Relaxed structures: BaCa2Sn

In BaCa2Sn, every Sn atom was replaced by Al, Cd or Pb. Each began in the structure of BaCa2Sn, and the atoms and the lattice relaxed within its symmetry.

BaCa2Al (Cmcm), relaxed in PBEsol (our DFT code):
{"group": "Cmcm", "cell": {"a": 5.248, "b": 12.619, "c": 9.186}, "sites": [["Al", "4c", 0, 0.2218, 0.25], ["Ba", "4c", 0, 0.0589, 0.75], ["Ca", "8f", 0, 0.3426, 0.5554]]}

BaCa2Al (Cmcm), relaxed in HSE06 (our DFT code):
{"group": "Cmcm", "cell": {"a": 5.353, "b": 13.114, "c": 9.261}, "sites": [["Al", "4c", 0, 0.2192, 0.75], ["Ba", "4c", 0, 0.0581, 0.25], ["Ca", "8f", 0, 0.3406, 0.0549]]}

BaCa2Cd (Cmcm), relaxed in PBEsol (our DFT code):
{"group": "Cmcm", "cell": {"a": 5.279, "b": 12.308, "c": 9.566}, "sites": [["Ba", "4c", 0, 0.058, 0.75], ["Ca", "8f", 0, 0.346, 0.5566], ["Cd", "4c", 0, 0.2278, 0.25]]}

BaCa2Cd (Cmcm), relaxed in HSE06 (our DFT code):
{"group": "Cmcm", "cell": {"a": 5.438, "b": 12.692, "c": 9.872}, "sites": [["Ba", "4c", 0, 0.0558, 0.25], ["Ca", "8f", 0, 0.3448, 0.0572], ["Cd", "4c", 0, 0.2302, 0.75]]}

BaCa2Pb (Cmcm), relaxed in PBEsol (our DFT code):
{"group": "Cmcm", "cell": {"a": 5.18, "b": 13.321, "c": 9.039}, "sites": [["Ba", "4c", 0, 0.058, 0.75], ["Ca", "8f", 0, 0.3488, 0.5526], ["Pb", "4c", 0, 0.2193, 0.25]]}

BaCa2Pb (Cmcm), relaxed in HSE06 (our DFT code):
{"group": "Cmcm", "cell": {"a": 5.153, "b": 13.621, "c": 9.449}, "sites": [["Ba", "4c", 0, 0.0573, 0.75], ["Ca", "8f", 0, 0.3474, 0.5556], ["Pb", "4c", 0, 0.226, 0.25]]}

BaCa2Pb (Cmcm), relaxed in AM05 (SIESTA):
{"group": "Cmcm", "cell": {"a": 5.163, "b": 13.355, "c": 9.128}, "sites": [["Ba", "4c", 0, 0.0588, 0.75], ["Ca", "8f", 0, 0.3498, 0.5539], ["Pb", "4c", 0, 0.221, 0.25]]}

BaCa2Al (Cmcm), held on the lattice of BaCa2Sn, relaxed in r2SCAN (our DFT code):
{"group": "Cmcm", "cell": {"a": 5.169, "b": 13.574, "c": 9.127}, "sites": [["Al", "4c", 0, 0.2165, 0.75], ["Ba", "4c", 0, 0.0569, 0.25], ["Ca", "8f", 0, 0.3399, 0.0533]]}

BaCa2Al (Cmcm), held on the lattice of BaCa2Sn, relaxed in PBEsol (our DFT code):
{"group": "Cmcm", "cell": {"a": 5.115, "b": 13.247, "c": 9.017}, "sites": [["Al", "4c", 0, 0.2162, 0.25], ["Ba", "4c", 0, 0.0574, 0.75], ["Ca", "8f", 0, 0.3418, 0.5526]]}

BaCa2Al (Cmcm), held on the lattice of BaCa2Sn, relaxed in HSE06 (our DFT code):
{"group": "Cmcm", "cell": {"a": 5.103, "b": 13.565, "c": 9.399}, "sites": [["Al", "4c", 0, 0.2235, 0.75], ["Ba", "4c", 0, 0.0582, 0.25], ["Ca", "8f", 0, 0.3404, 0.0565]]}
